Relaxed structures: Nb3NiS6

In Nb3NiS6, one Ni atom in 4 was replaced by Mn or Ga. All runs used one cell of 40 atoms, in which the atoms and the lattice relaxed.

Nb3NiS6 (P6322), spin-polarized, relaxed in r2SCAN:
{"group": "P6_322", "cell": {"a": 5.801, "c": 11.972}, "sites": [["Nb", "2a", 0, 0, 0], ["Nb", "4f", "1/3", "2/3", 0.503], ["Ni", "2c", "1/3", "2/3", 0.25], ["S", "12i", 0.0018, 0.334, 0.3698]]}

Nb3NiS6 (P6322), spin-polarized, relaxed in PBEsol:
{"group": "P6_322", "cell": {"a": 5.72, "c": 11.604}, "sites": [["Nb", "2a", 0, 0, 0], ["Nb", "4f", "1/3", "2/3", 0.5024], ["Ni", "2c", "1/3", "2/3", 0.25], ["S", "12i", 0.0009, 0.3324, 0.6345]]}

Nb3NiS6 (P6322), spin-polarized, relaxed in r2SCAN+rVV10:
{"group": "P6_322", "cell": {"a": 5.78, "c": 11.866}, "sites": [["Nb", "2a", 0, 0, 0], ["Nb", "4f", "1/3", "2/3", 0.0027], ["Ni", "2d", "1/3", "2/3", 0.75], ["S", "12i", 0.0004, 0.3328, 0.8685]]}

Mn substituting for Ni in Nb3NiS6 (P6322), 1 in 4, spin-polarized, relaxed in r2SCAN:
{"group": "P312", "cell": {"a": 5.807, "c": 24.249}, "sites": [["Mn", "1c", "1/3", "2/3", 0], ["Nb", "2g", 0, 0, 0.1306], ["Nb", "2g", 0, 0, 0.3767], ["Nb", "2h", "1/3", "2/3", 0.1313], ["Nb", "2h", "1/3", "2/3", 0.3752], ["Nb", "2i", "2/3", "1/3", 0.1291], ["Nb", "2i", "2/3", "1/3", 0.3782], ["Ni", "1d", "1/3", "2/3", 0.5], ["Ni", "2i", "2/3", "1/3", 0.2533], ["S", "6l", 0.002, 0.3341, 0.5591], ["S", "6l", 0.332, 0.0012, 0.0658], ["S", "6l", 0.3339, 0.0012, 0.1943], ["S", "6l", 0.3341, 0.002, 0.6875]]}

Mn substituting for Ni in Nb3NiS6 (P6322), 1 in 4, spin-polarized, relaxed in PBEsol:
{"group": "P312", "cell": {"a": 5.709, "c": 23.153}, "sites": [["Mn", "1c", "1/3", "2/3", 0], ["Nb", "2g", 0, 0, 0.1222], ["Nb", "2g", 0, 0, 0.3745], ["Nb", "2h", "1/3", "2/3", 0.1245], ["Nb", "2h", "1/3", "2/3", 0.3734], ["Nb", "2i", "2/3", "1/3", 0.1212], ["Nb", "2i", "2/3", "1/3", 0.3757], ["Ni", "1d", "1/3", "2/3", 0.5], ["Ni", "2i", "2/3", "1/3", 0.2494], ["S", "6l", 0.0013, 0.3326, 0.693], ["S", "6l", 0.0048, 0.3379, 0.0552], ["S", "6l", 0.3317, 0.0008, 0.1904], ["S", "6l", 0.3325, 0.0011, 0.558]]}

Mn substituting for Ni in Nb3NiS6 (P6322), 1 in 4, spin-polarized, relaxed in r2SCAN+rVV10:
{"group": "P312", "cell": {"a": 5.786, "c": 24.026}, "sites": [["Mn", "1c", "1/3", "2/3", 0], ["Nb", "2g", 0, 0, 0.1304], ["Nb", "2g", 0, 0, 0.3766], ["Nb", "2h", "1/3", "2/3", 0.1309], ["Nb", "2h", "1/3", "2/3", 0.3753], ["Nb", "2i", "2/3", "1/3", 0.129], ["Nb", "2i", "2/3", "1/3", 0.378], ["Ni", "1d", "1/3", "2/3", 0.5], ["Ni", "2i", "2/3", "1/3", 0.2532], ["S", "6l", 0.0001, 0.3329, 0.1948], ["S", "6l", 0.0005, 0.3328, 0.5585], ["S", "6l", 0.3322, 0.0023, 0.0648], ["S", "6l", 0.3329, 0.0006, 0.6883]]}

Ga substituting for Ni in Nb3NiS6 (P6322), 1 in 4, spin-polarized, relaxed in r2SCAN:
{"group": "P312", "cell": {"a": 5.813, "c": 24.025}, "sites": [["Ga", "1c", "1/3", "2/3", 0], ["Nb", "2g", 0, 0, 0.1272], ["Nb", "2g", 0, 0, 0.3756], ["Nb", "2h", "1/3", "2/3", 0.1281], ["Nb", "2h", "1/3", "2/3", 0.3741], ["Nb", "2i", "2/3", "1/3", 0.1258], ["Nb", "2i", "2/3", "1/3", 0.3772], ["Ni", "1d", "1/3", "2/3", 0.5], ["Ni", "2i", "2/3", "1/3", 0.2511], ["S", "6l", 0.002, 0.3341, 0.5597], ["S", "6l", 0.332, 0.0038, 0.0617], ["S", "6l", 0.3336, 0.0006, 0.1914], ["S", "6l", 0.3342, 0.0021, 0.6892]]}

Ga substituting for Ni in Nb3NiS6 (P6322), 1 in 4, spin-polarized, relaxed in PBEsol:
{"group": "P312", "cell": {"a": 5.74, "c": 23.431}, "sites": [["Ga", "1c", "1/3", "2/3", 0], ["Nb", "2g", 0, 0, 0.1301], ["Nb", "2g", 0, 0, 0.3766], ["Nb", "2h", "1/3", "2/3", 0.1305], ["Nb", "2h", "1/3", "2/3", 0.3755], ["Nb", "2i", "2/3", "1/3", 0.1292], ["Nb", "2i", "2/3", "1/3", 0.3777], ["Ni", "1d", "1/3", "2/3", 0.5], ["Ni", "2i", "2/3", "1/3", 0.2528], ["S", "6l", 0.001, 0.3325, 0.6899], ["S", "6l", 0.0019, 0.3335, 0.1955], ["S", "6l", 0.3323, 0.0069, 0.0628], ["S", "6l", 0.3326, 0.0008, 0.5571]]}

Ga substituting for Ni in Nb3NiS6 (P6322), 1 in 4, spin-polarized, relaxed in r2SCAN+rVV10:
{"group": "P312", "cell": {"a": 5.793, "c": 23.814}, "sites": [["Ga", "1c", "1/3", "2/3", 0], ["Nb", "2g", 0, 0, 0.1272], ["Nb", "2g", 0, 0, 0.3756], ["Nb", "2h", "1/3", "2/3", 0.1278], ["Nb", "2h", "1/3", "2/3", 0.3742], ["Nb", "2i", "2/3", "1/3", 0.126], ["Nb", "2i", "2/3", "1/3", 0.377], ["Ni", "1d", "1/3", "2/3", 0.5], ["Ni", "2i", "2/3", "1/3", 0.2511], ["S", "6l", 0.0006, 0.3329, 0.559], ["S", "6l", 0.001, 0.3334, 0.1921], ["S", "6l", 0.3322, 0.0059, 0.061], ["S", "6l", 0.333, 0.0007, 0.6899]]}
